Crystal record: NaTiNCl (R3m)

NaTiNCl was built from NaTiNI (R3m; itself made from NaLuS2 by substitution) by replacing I by Cl.

We optimised the atoms and lattice with plane-wave PBEsol in Quantum ESPRESSO, keeping the symmetry. For comparison we relaxed it with the machine-learned potential PET-OMat-S.

Computing times, on virtual CPUs of a shared server
Method | k-points | One run
PBEsol (Quantum ESPRESSO) | 13×13×13 | 91 s on 8 CPUs
PET-OMat-S | n/a | under 1 s on 1 CPU
One run is the wall time to compute the 4-atom cell from scratch, at fixed geometry with those k-points, plus any analysis of its bands, orbitals and charges, which differs between methods.

The density of states is a broadened average over interpolated bands, and can be 20% or more from the value at the Fermi level itself. The orbitals' densities at the program's own Fermi level add up to more than the PBEsol density of states. Two such values in three are over 10% too low, and some by half. The Fermi velocity is from interpolated bands, which at times puts it 10 to 20% too low. Bulk NaTiNCl was computed with parallel spins. At its relaxed geometry under PBEsol, one antiparallel start ends about 50 meV per magnetic atom higher, and no other order was tried.

Trigonal, R3m (No. 160, hexagonal axes), with a = 3.243 Å, c = 19.205 Å
N 3a (0, 0, 0.7702)
Na 3a (0, 0, 0.0144)
Ti 3a (0, 0, 0.4742)
Cl 3a (0, 0, 0.2412)

Formation energy (eV/atom): PBEsol gives −1.266, PET-OMat-S gives −1.238
Spin moment per atom (μB): PBEsol gives 0.24
Volume per atom (Å³): PBEsol gives 14.57, PET-OMat-S gives 15.25
Bulk modulus (GPa): PET-OMat-S gives 68
Density of states at E_F (states/eV per atom): PBEsol gives 0.35
Mean Fermi velocity (10⁵ m/s): PBEsol gives 1.5

It has no band gap in PBEsol, and the states at the Fermi level are mainly Ti d.

At 0 K, PET-OMat-S finds no imaginary vibration in a supercell of 16 atoms.